Relaxed structures: TiCu

In TiCu, every Cu atom was replaced by Ru or Ag. Each began in the structure of TiCu, and the atoms and the lattice relaxed within its symmetry.

TiRu (P4/nmm), relaxed in PBEsol (VASP):
{"group": "P4/nmm", "origin": 2, "cell": {"a": 3.091, "c": 6.083}, "sites": [["Ru", "2c", 0.25, 0.25, 0.8498], ["Ti", "2c", 0.25, 0.25, 0.3559]]}

TiRu (P4/nmm), held on the lattice of TiCu, relaxed in PBEsol (VASP):
{"group": "P4/nmm", "origin": 2, "cell": {"a": 3.076, "c": 5.843}, "sites": [["Ru", "2c", 0.25, 0.25, 0.8509], ["Ti", "2c", 0.25, 0.25, 0.3593]]}
